Monoclinic K3AlGa2O6 from first principles

K3AlGa2O6 was modelled from NaGaO2 (R-3m) by replacing 33.3% of the Ga by Al in an ordered pattern, then replacing Na by K.

How was it computed?
The geometry is from PBEsol (420 eV cutoff) under symmetry constraints. Values from the hybrid HSE06 and the machine-learned potential MACE-MPA-0 follow a separate relaxation.

Computing times, on virtual CPUs of a shared Intel Xeon server
Method | k-points | One run
PBEsol | 6×6×5 | 98 s on 1 CPU
r2SCAN | 6×6×5 | 3.5 min on 1 CPU
HSE06 | 3×3×3 | 2.1 min on 1 CPU
CAM-B3LYP | 3×3×3 | 2 min on 1 CPU
MACE-MPA-0 | n/a | under 1 s on 1 CPU
One run is the wall time to compute the 12-atom cell from scratch, at fixed geometry with those k-points, plus any analysis of its bands, orbitals and charges, which differs between methods. Semilocal runs correct the energies, forces and stresses of HSE06 and CAM-B3LYP for a coarse k-mesh, and a single run's time leaves them out.

The HSE06 k-mesh is coarse, which can put its gap about 0.05 eV off.

Where are the atoms?
data_K3AlGa2O6
_symmetry_space_group_name_H-M 'C2/m'
_symmetry_Int_Tables_number 12
_cell_length_a 5.224
_cell_length_b 9.049
_cell_length_c 6.21
_cell_angle_alpha 90
_cell_angle_beta 106.28
_cell_angle_gamma 90
loop_
_atom_site_label
_atom_site_fract_x
_atom_site_fract_y
_atom_site_fract_z
O1 0.2811 0.3382 0.329
O2 0.2665 0 0.3284
K1 0 0.1682 0
K2 0 0.5 0
Al1 0 0 0.5
Ga1 0 0.3334 0.5

What does the calculation predict?
Property | Method and value
Band gap (eV) | PBEsol gives 3.64, HSE06 gives 5.34
Formation energy (eV/atom) | PBEsol gives −1.986, HSE06 gives −1.951, MACE-MPA-0 gives −2.029
Volume per atom (Å³) | PBEsol gives 11.74, HSE06 gives 11.77, MACE-MPA-0 gives 12.19
Mean static permittivity | PBEsol gives 11.3
Bulk modulus (GPa) | PBEsol gives 122, MACE-MPA-0 gives 109
Harmonic-mean electron mass (m_e) | PBEsol gives 0.346, HSE06 gives 0.361

In PBEsol the gap is indirect; the valence edge is mainly O p; the conduction edge is mainly K s and O s. CAM-B3LYP typically makes a semiconductor's gap 2.5 eV too wide. The hybrid CAM-B3LYP in a DFT program disagrees on the band gap, giving 8.50 eV.

What is known of its stability?
At 0 K, PBEsol finds no imaginary vibration at the zone centre.